Relaxed structures: InAlPAs

The amount of Sn in InAlPAs was varied, by putting it in place of one In atom in cells of 32 and 16 atoms. In each cell the atoms and the lattice relaxed.

Sn substituting for In in InAlPAs (Pmn21), 12.5% Sn, relaxed in r2SCAN (VASP):
32
Lattice="0 8.2025 5.8009 0 -8.2133 5.816 8.1871 -0.0054 5.8084" pbc="T T T"
Al 2.061 -1.01 2.837
As 0 -0.84 4.185
As 4.091 -0.941 4.253
P 0 -5.271 4.454
P 0 3.009 4.477
Al 0 -7.22 5.77
Sn 0 -3.037 5.829
Al 0 1.04 5.763
Al 4.09 1.017 5.753
In 4.1 -3.052 5.859
In 0 5.16 5.854
As 2.056 -7.274 7.148
As 2.049 0.921 7.147
As 6.131 0.934 7.141
P 2.066 -3.021 7.41
P 6.142 -3.013 7.388
P 2.045 5.195 7.38
Al 6.126 -1.015 8.646
Al 2.047 -1.024 8.673
In 2.044 -5.188 8.778
In 6.13 -5.179 8.759
In 2.058 3.029 8.751
In 6.143 3.02 8.771
As 0 -0.957 10.058
As 4.096 -0.947 10.061
P 4.095 -5.214 10.291
P 4.092 2.994 10.283
Al 4.097 1.012 11.561
In 4.087 -3.057 11.667
As 6.138 0.915 12.955
P 6.121 -3.026 13.219
Al 6.14 -1.029 14.481

Sn substituting for In in InAlPAs (Pmn21), 12.5% Sn, relaxed in PBEsol (VASP):
32
Lattice="0 8.1696 5.7881 0 -8.1789 5.8011 8.1777 -0.0046 5.7946" pbc="T T T"
Al 2.063 -1.021 2.832
As 0 -0.881 4.201
As 4.09 -0.943 4.241
P 0 -5.212 4.449
P 0 3 4.459
Al 4.088 1.017 5.739
Al 0 -7.174 5.765
Sn 0 -3.028 5.833
In 4.098 -3.04 5.84
Al 0 1.036 5.756
In 0 5.139 5.839
As 2.051 -7.241 7.139
As 2.048 0.928 7.133
As 6.127 0.933 7.132
P 2.06 -3.013 7.375
P 6.135 -3.01 7.358
P 2.043 5.164 7.351
Al 2.04 -1.017 8.649
Al 6.115 -1.025 8.627
In 6.121 -5.149 8.739
In 2.057 3.025 8.732
In 2.041 -5.165 8.758
In 6.137 3.01 8.752
As 0 -0.945 10.038
As 4.087 -0.948 10.036
P 4.09 -5.183 10.257
P 4.088 2.991 10.25
Al 4.09 1.013 11.534
In 4.079 -3.045 11.635
As 6.13 0.923 12.927
P 6.118 -3.018 13.17
Al 6.138 -1.021 14.444

Sn substituting for In in InAlPAs (Pmn21), 25% Sn, relaxed in r2SCAN (VASP):
16
Lattice="-4.09 0.0123 -5.7943 4.09 0.0123 -5.7943 0 -8.2674 0.0173" pbc="T T T"
In -2.031 -5.202 -8.63
In 2.031 -5.202 -8.63
As 0 -0.929 -7.332
P 0 -5.23 -7.093
Al 0 -7.227 -5.821
In 0 -3.055 -5.737
As -2.053 -7.319 -4.441
As 2.053 -7.319 -4.441
P -2.042 -3.025 -4.192
P 2.042 -3.025 -4.192
Al -2.062 -1.005 -2.951
Al 2.062 -1.005 -2.951
As 0 -0.835 -1.604
P 0 -5.317 -1.34
Al 0 -7.239 -0.025
Sn 0 -3.061 -0.014

Sn substituting for In in InAlPAs (Pmn21), 25% Sn, relaxed in PBEsol (VASP):
16
Lattice="-4.0832 0.0113 -5.7779 4.0832 0.0113 -5.7779 0 -8.249 0.0159" pbc="T T T"
In -2.024 -5.187 -8.606
In 2.024 -5.187 -8.606
As 0 -0.932 -7.305
P 0 -5.209 -7.079
Al 0 -7.204 -5.806
In 0 -3.05 -5.721
As -2.046 -7.297 -4.422
As 2.046 -7.297 -4.422
P -2.043 -3.027 -4.191
P 2.043 -3.027 -4.191
Al -2.063 -1.01 -2.945
Al 2.063 -1.01 -2.945
As 0 -0.85 -1.592
P 0 -5.294 -1.342
Al 0 -7.219 -0.02
Sn 0 -3.057 -0.016
